Relaxed structures: MgTiIrAl

Biaxial strain was applied to MgTiIrAl in the (001) plane. Positive strain is tensile. The atoms and the rest of the lattice relaxed, so that the only stress is the imposed one.

MgTiIrAl (F-43m), +0.8% biaxial strain in the (001) plane, relaxed in r2SCAN (VASP):
{"group": "I-4m2", "cell": {"a": 4.429, "c": 6.154}, "sites": [["Al", "2c", 0, 0.5, 0.25], ["Ir", "2b", 0, 0, 0.5], ["Mg", "2a", 0, 0, 0], ["Ti", "2d", 0, 0.5, 0.75]]}

MgTiIrAl (F-43m), +0.8% biaxial strain in the (001) plane, relaxed in PBEsol (Quantum ESPRESSO):
{"group": "I-4m2", "cell": {"a": 4.414, "c": 6.131}, "sites": [["Al", "2c", 0, 0.5, 0.25], ["Ir", "2b", 0, 0, 0.5], ["Mg", "2a", 0, 0, 0], ["Ti", "2d", 0, 0.5, 0.75]]}

MgTiIrAl (F-43m), +1.6% biaxial strain in the (001) plane, relaxed in r2SCAN (VASP):
{"group": "I-4m2", "cell": {"a": 4.464, "c": 6.099}, "sites": [["Al", "2d", 0, 0.5, 0.75], ["Ir", "2b", 0, 0, 0.5], ["Mg", "2a", 0, 0, 0], ["Ti", "2c", 0, 0.5, 0.25]]}

MgTiIrAl (F-43m), +1.6% biaxial strain in the (001) plane, relaxed in PBEsol (Quantum ESPRESSO):
{"group": "I-4m2", "cell": {"a": 4.449, "c": 6.074}, "sites": [["Al", "2c", 0, 0.5, 0.25], ["Ir", "2b", 0, 0, 0.5], ["Mg", "2a", 0, 0, 0], ["Ti", "2d", 0, 0.5, 0.75]]}

MgTiIrAl (F-43m), +2.4% biaxial strain in the (001) plane, relaxed in r2SCAN (VASP):
{"group": "I-4m2", "cell": {"a": 4.499, "c": 6.046}, "sites": [["Al", "2c", 0, 0.5, 0.25], ["Ir", "2b", 0, 0, 0.5], ["Mg", "2a", 0, 0, 0], ["Ti", "2d", 0, 0.5, 0.75]]}

MgTiIrAl (F-43m), +2.4% biaxial strain in the (001) plane, relaxed in PBEsol (Quantum ESPRESSO):
{"group": "I-4m2", "cell": {"a": 4.484, "c": 6.02}, "sites": [["Al", "2c", 0, 0.5, 0.25], ["Ir", "2b", 0, 0, 0.5], ["Mg", "2a", 0, 0, 0], ["Ti", "2d", 0, 0.5, 0.75]]}

MgTiIrAl (F-43m), +2.4% biaxial strain in the (001) plane, other dimensions held, relaxed in r2SCAN (VASP):
{"group": "I-4m2", "cell": {"a": 4.499, "c": 6.214}, "sites": [["Al", "2c", 0, 0.5, 0.25], ["Ir", "2b", 0, 0, 0.5], ["Mg", "2a", 0, 0, 0], ["Ti", "2d", 0, 0.5, 0.75]]}

MgTiIrAl (F-43m), +2.4% biaxial strain in the (001) plane, other dimensions held, relaxed in PBEsol (Quantum ESPRESSO):
{"group": "I-4m2", "cell": {"a": 4.484, "c": 6.193}, "sites": [["Al", "2c", 0, 0.5, 0.25], ["Ir", "2b", 0, 0, 0.5], ["Mg", "2a", 0, 0, 0], ["Ti", "2d", 0, 0.5, 0.75]]}
